NaLi2BiBr6 (R-3)

NaLi2BiBr6 was modelled from KLi2AsBr6 (R-3) by replacing K by Na, then replacing As by Bi.

How was it computed?
We optimised the atoms and lattice with plane-wave r2SCAN in our DFT code, keeping the symmetry. For comparison we relaxed it with the hybrid HSE06 (VASP) and PBEsol (our DFT code).

Computing times, on virtual CPUs of a shared AMD EPYC server
Method | k-points | One run
r2SCAN (our DFT code) | 5×5×5 | 46 s on 1 CPU
PBEsol (our DFT code) | 5×5×5 | 32 s on 1 CPU
r2SCAN+D3(BJ)-ATM (our DFT code) | 5×5×5 | 39 s on 1 CPU
MS1 (VASP) | 5×5×5 | not given
B1WC (VASP) | 3×3×3 | not given
HSE06 (VASP) | 3×3×3 | not given
One run is the wall time to compute the 10-atom cell from scratch, at fixed geometry with those k-points, plus any analysis of its bands, orbitals and charges, which differs between methods. Semilocal runs correct the energies, forces and stresses of B1WC (VASP) and HSE06 (VASP) for a coarse k-mesh, and a single run's time leaves them out.

Spin-orbit coupling is left out of the properties listed below, though the crystal holds Bi. The formation energy's elemental references include the Br2 molecule. The HSE06 k-mesh is coarse, which can put its gap about 0.05 eV off.

What does the calculation predict?
Property | Method and value
Band gap (eV) | r2SCAN gives 3.80, HSE06 gives 4.26, PBEsol gives 3.29
Formation energy (eV/atom) | r2SCAN gives −1.497, HSE06 gives −1.380, PBEsol gives −1.359
Volume per atom (Å³) | r2SCAN gives 29.27, HSE06 gives 29.93, PBEsol gives 28.79
Mean static permittivity | r2SCAN gives 11.2, PBEsol gives 10.3

In r2SCAN the gap is indirect; the valence edge is mainly Br p; the conduction edge is mainly Bi p and Br p. LDA in the program GPAW disagrees on the volume per atom, giving 26.63 Å³. Local-orbital PBEsol+D3(BJ) in the program SIESTA disagrees on the volume per atom, giving 26.65 Å³.

What is known of its stability?
At 0 K, r2SCAN finds no imaginary vibration at the zone centre.

Where are the atoms?
The crystal is trigonal (R-3). Its primitive cell in POSCAR format:
NaLi2BiBr6
1.0
-6.9809 0 0
3.4904 -6.0456 0
3.4904 2.0152 6.9363
Li Na Bi Br
2 1 1 6
Direct
0.6516 0.8258 0.4774
0.3484 0.1742 0.5226
0 0 0
0 0.5 0.5
0.8078 0.5775 0.7266
0.1922 0.4225 0.2734
0.4962 0.9188 0.7266
0.5038 0.0812 0.2734
0.1491 0.2304 0.7266
0.8509 0.7696 0.2734